Relaxed structures: MoSSe

In MoSSe, one Se atom in 8 was replaced by P, Cl or As. All runs used one cell of 24 atoms, in which the atoms and the lattice relaxed.

P substituting for Se in MoSSe (P-6m2), 1 in 8, spin-polarized, relaxed in r2SCAN+rVV10:
{"group": "P3m1", "cell": {"a": 6.481, "c": 12.576}, "sites": [["Mo", "1a", 0, 0, 0.4979], ["Mo", "1c", "2/3", "1/3", 0.0047], ["Mo", "3d", 0.0002, 0.5001, 0.4969], ["Mo", "3d", 0.1646, 0.3292, 0.0043], ["P", "1a", 0, 0, 0.1236], ["S", "1c", "2/3", "1/3", 0.3754], ["S", "1c", "2/3", "1/3", 0.6191], ["S", "3d", 0.1657, 0.3314, 0.3753], ["S", "3d", 0.167, 0.334, 0.6194], ["Se", "1a", 0, 0, 0.8681], ["Se", "3d", 0.001, 0.5005, 0.1371], ["Se", "3d", 0.5011, 0.0021, 0.8707]]}

Cl substituting for Se in MoSSe (P-6m2), 1 in 8, spin-polarized, relaxed in r2SCAN+rVV10:
{"group": "P3m1", "cell": {"a": 6.447, "c": 12.705}, "sites": [["Cl", "1a", 0, 0, 0.1308], ["Mo", "1a", 0, 0, 0.4994], ["Mo", "1c", "2/3", "1/3", 0.0007], ["Mo", "3d", 0.1669, 0.3338, 0.001], ["Mo", "3d", 0.5001, 0.0002, 0.4992], ["S", "1c", "2/3", "1/3", 0.3779], ["S", "1c", "2/3", "1/3", 0.6208], ["S", "3d", 0.1665, 0.333, 0.3778], ["S", "3d", 0.1667, 0.3334, 0.6207], ["Se", "1a", 0, 0, 0.8672], ["Se", "3d", 0.0029, 0.5014, 0.8679], ["Se", "3d", 0.5005, 0.001, 0.1345]]}

As substituting for Se in MoSSe (P-6m2), 1 in 8, spin-polarized, relaxed in r2SCAN+rVV10:
{"group": "P3m1", "cell": {"a": 6.473, "c": 12.72}, "sites": [["As", "1a", 0, 0, 0.1382], ["Mo", "1a", 0, 0, 0.4991], ["Mo", "1c", "2/3", "1/3", 0.0012], ["Mo", "3d", 0.0001, 0.5, 0.4989], ["Mo", "3d", 0.1628, 0.3256, 0.0005], ["S", "1c", "2/3", "1/3", 0.3783], ["S", "1c", "2/3", "1/3", 0.6197], ["S", "3d", 0.1664, 0.3328, 0.3782], ["S", "3d", 0.1667, 0.3335, 0.6198], ["Se", "1a", 0, 0, 0.8659], ["Se", "3d", 0.001, 0.5005, 0.1326], ["Se", "3d", 0.5004, 0.0009, 0.8691]]}
